Crystal record: K10Au2As3P (P3m1)

This crystal was built from K5AuAs2 (P63/mmc) by replacing 25% of the As by P in an ordered pattern.

How was it computed?
GPAW relaxed the cell in PBEsol, with GPAW's PBE PAW data sets, plane waves to 550 eV, Gaussian smearing of 0.02 eV. That geometry also served for the hybrid HSE06+D3(BJ) (VASP). A copy was also relaxed with the machine-learned potential PET-OMAD-S.

Computing times, on virtual CPUs of a shared server
Method | k-points | One run
PBEsol (GPAW) | 5×5×2 | 5 min on 2 CPUs
HSE06+D3(BJ) (VASP) | 3×3×1 | not given
PET-OMAD-S | n/a | 1 s on 1 CPU
One run is the wall time to compute the 16-atom cell from scratch, at fixed geometry with those k-points, plus any analysis of its bands, orbitals and charges, which differs between methods.

The formation energy's elemental references include orthorhombic P.

Where are the atoms?
The crystal is trigonal (P3m1). Its primitive cell in POSCAR format:
K10Au2As3P
1.0
2.8313 0 4.904
-5.6627 0 0
0 -19.0241 0
K P As Au
10 1 3 2
Direct
0.3333 0.6667 0.5481
0.6667 0.3333 0.0526
0.6667 0.3333 0.4504
0.3333 0.6667 0.9535
0 0 0.1441
0 0 0.6475
0 0 0.8551
0 0 0.3517
0.3333 0.6667 0.7513
0.6667 0.3333 0.2543
0.3333 0.6667 0.1196
0.6667 0.3333 0.6203
0.3333 0.6667 0.3755
0.6667 0.3333 0.8814
0.6667 0.3333 0.7509
0.3333 0.6667 0.2438

What does the calculation predict?
Property | PBEsol | HSE06+D3(BJ) | PET-OMAD-S
Band gap (eV) | 0.44 | 1.11 | n/a
Formation energy (eV/atom) | −0.413 | n/a | −0.410
Volume per atom (Å³) | 33.02 | n/a | 33.10
Harmonic-mean electron mass (m_e) | 0.245 | n/a | n/a

In PBEsol the gap is indirect; the valence edge is mainly As p and Au d; the conduction edge is mainly Au d, As s and K s. RevPBE in the program VASP disagrees on the volume per atom, giving 36.70 Å³.

What is known of its stability?
At 0 K, PET-OMAD-S finds a vibration that is very soft or unstable.